Relaxed structures: AlInBi4Se8

A uniaxial stress strained AlInBi4Se8 along [100]. Positive strain is tensile. Indices refer to the conventional cell of the ordered crystal (P2/m). The atoms and the rest of the lattice relaxed, so that the only stress is the imposed one.

AlInBi4Se8 (P2/m), unstable to distortion according to a learned potential, relaxed in r2SCAN (VASP):
{"group": "P2/m", "cell": {"a": 7.572, "b": 3.853, "c": 13.237, "beta": 91.71}, "sites": [["Al", "1b", 0, 0.5, 0], ["Bi", "2m", 0.1219, 0, 0.6494], ["Bi", "2m", 0.3773, 0, 0.1505], ["In", "1h", 0.5, 0.5, 0.5], ["Se", "2m", 0.2178, 0, 0.9537], ["Se", "2m", 0.2503, 0, 0.4582], ["Se", "2n", 0.1151, 0.5, 0.1847], ["Se", "2n", 0.3996, 0.5, 0.7041]]}

AlInBi4Se8 (P2/m), -2% uniaxial strain along [100], relaxed in r2SCAN (VASP):
{"group": "P2/m", "cell": {"a": 7.422, "b": 3.862, "c": 13.449, "beta": 91.43}, "sites": [["Al", "1b", 0, 0.5, 0], ["Bi", "2m", 0.1182, 0, 0.6503], ["Bi", "2m", 0.3822, 0, 0.1506], ["In", "1h", 0.5, 0.5, 0.5], ["Se", "2m", 0.2224, 0, 0.9558], ["Se", "2m", 0.2473, 0, 0.4615], ["Se", "2n", 0.1129, 0.5, 0.1817], ["Se", "2n", 0.404, 0.5, 0.7028]]}

AlInBi4Se8 (P2/m), -2% uniaxial strain along [100], relaxed in PBEsol (VASP) (doubtful: it relaxed to a cell whose proportions differ from the given one's by over 8%):
{"group": "P2/m", "cell": {"a": 7.319, "b": 3.974, "c": 12.469, "beta": 90.33}, "sites": [["Al", "1b", 0, 0.5, 0], ["Bi", "2m", 0.1044, 0, 0.6624], ["Bi", "2m", 0.3944, 0, 0.1592], ["In", "1h", 0.5, 0.5, 0.5], ["Se", "2m", 0.2216, 0, 0.9514], ["Se", "2m", 0.2521, 0, 0.4514], ["Se", "2n", 0.1158, 0.5, 0.1928], ["Se", "2n", 0.3797, 0.5, 0.7108]]}

AlInBi4Se8 (P2/m), -1% uniaxial strain along [100], relaxed in r2SCAN (VASP):
{"group": "P2/m", "cell": {"a": 7.497, "b": 3.858, "c": 13.336, "beta": 91.57}, "sites": [["Al", "1b", 0, 0.5, 0], ["Bi", "2m", 0.1199, 0, 0.6499], ["Bi", "2m", 0.38, 0, 0.1505], ["In", "1h", 0.5, 0.5, 0.5], ["Se", "2m", 0.2201, 0, 0.9547], ["Se", "2m", 0.2488, 0, 0.4598], ["Se", "2n", 0.1142, 0.5, 0.1832], ["Se", "2n", 0.4015, 0.5, 0.7035]]}

AlInBi4Se8 (P2/m), -1% uniaxial strain along [100], relaxed in PBEsol (VASP) (doubtful: it relaxed to a cell whose proportions differ from the given one's by over 8%):
{"group": "P2/m", "cell": {"a": 7.394, "b": 3.957, "c": 12.398, "beta": 90.43}, "sites": [["Al", "1b", 0, 0.5, 0], ["Bi", "2m", 0.1051, 0, 0.6624], ["Bi", "2m", 0.3931, 0, 0.1591], ["In", "1h", 0.5, 0.5, 0.5], ["Se", "2m", 0.2201, 0, 0.9505], ["Se", "2m", 0.2526, 0, 0.4507], ["Se", "2n", 0.1167, 0.5, 0.1937], ["Se", "2n", 0.3792, 0.5, 0.7113]]}

AlInBi4Se8 (P2/m), +1% uniaxial strain along [100], relaxed in r2SCAN (VASP):
{"group": "P2/m", "cell": {"a": 7.649, "b": 3.849, "c": 13.147, "beta": 91.86}, "sites": [["Al", "1b", 0, 0.5, 0], ["Bi", "2m", 0.1242, 0, 0.6486], ["Bi", "2m", 0.3736, 0, 0.151], ["In", "1h", 0.5, 0.5, 0.5], ["Se", "2m", 0.2158, 0, 0.9534], ["Se", "2m", 0.252, 0, 0.4563], ["Se", "2n", 0.1145, 0.5, 0.1862], ["Se", "2n", 0.3973, 0.5, 0.7047]]}

AlInBi4Se8 (P2/m), +1% uniaxial strain along [100], relaxed in PBEsol (VASP) (doubtful: it relaxed to a cell whose proportions differ from the given one's by over 8%):
{"group": "P2/m", "cell": {"a": 7.543, "b": 3.92, "c": 12.292, "beta": 90.67}, "sites": [["Al", "1b", 0, 0.5, 0], ["Bi", "2m", 0.1082, 0, 0.6618], ["Bi", "2m", 0.3883, 0, 0.1588], ["In", "1h", 0.5, 0.5, 0.5], ["Se", "2m", 0.2171, 0, 0.949], ["Se", "2m", 0.2534, 0, 0.4493], ["Se", "2n", 0.117, 0.5, 0.1953], ["Se", "2n", 0.3795, 0.5, 0.712]]}

AlInBi4Se8 (P2/m), +2% uniaxial strain along [100], relaxed in r2SCAN (VASP):
{"group": "P2/m", "cell": {"a": 7.725, "b": 3.845, "c": 13.062, "beta": 91.9}, "sites": [["Al", "1b", 0, 0.5, 0], ["Bi", "2m", 0.1268, 0, 0.6478], ["Bi", "2m", 0.3686, 0, 0.1517], ["In", "1h", 0.5, 0.5, 0.5], ["Se", "2m", 0.2144, 0, 0.9535], ["Se", "2m", 0.2542, 0, 0.4542], ["Se", "2n", 0.1121, 0.5, 0.1877], ["Se", "2n", 0.3942, 0.5, 0.7053]]}

AlInBi4Se8 (P2/m), +2% uniaxial strain along [100], relaxed in PBEsol (VASP) (doubtful: it relaxed to a cell whose proportions differ from the given one's by over 8%):
{"group": "P2/m", "cell": {"a": 7.618, "b": 3.904, "c": 12.244, "beta": 90.83}, "sites": [["Al", "1b", 0, 0.5, 0], ["Bi", "2m", 0.1107, 0, 0.6614], ["Bi", "2m", 0.3849, 0, 0.1588], ["In", "1h", 0.5, 0.5, 0.5], ["Se", "2m", 0.2154, 0, 0.9483], ["Se", "2m", 0.2539, 0, 0.4486], ["Se", "2n", 0.1166, 0.5, 0.1961], ["Se", "2n", 0.3802, 0.5, 0.7123]]}

AlInBi4Se8 (P2/m), +2% uniaxial strain along [100], other dimensions held, relaxed in r2SCAN (VASP):
{"group": "P2/m", "cell": {"a": 7.725, "b": 3.854, "c": 13.234, "beta": 91.7}, "sites": [["Al", "1b", 0, 0.5, 0], ["Bi", "2m", 0.1286, 0, 0.6458], ["Bi", "2m", 0.3638, 0, 0.1524], ["In", "1h", 0.5, 0.5, 0.5], ["Se", "2m", 0.2167, 0, 0.9566], ["Se", "2m", 0.2551, 0, 0.4544], ["Se", "2n", 0.1062, 0.5, 0.1866], ["Se", "2n", 0.3928, 0.5, 0.7041]]}

AlInBi4Se8 (P2/m), +2% uniaxial strain along [100], other dimensions held, relaxed in PBEsol (VASP) (doubtful: it relaxed to a cell whose proportions differ from the given one's by over 8%):
{"group": "P2/m", "cell": {"a": 7.618, "b": 3.938, "c": 12.344, "beta": 90.55}, "sites": [["Al", "1b", 0, 0.5, 0], ["Bi", "2m", 0.1124, 0, 0.6605], ["Bi", "2m", 0.3825, 0, 0.1597], ["In", "1h", 0.5, 0.5, 0.5], ["Se", "2m", 0.2168, 0, 0.9505], ["Se", "2m", 0.2545, 0, 0.4488], ["Se", "2n", 0.1144, 0.5, 0.1953], ["Se", "2n", 0.3792, 0.5, 0.7117]]}
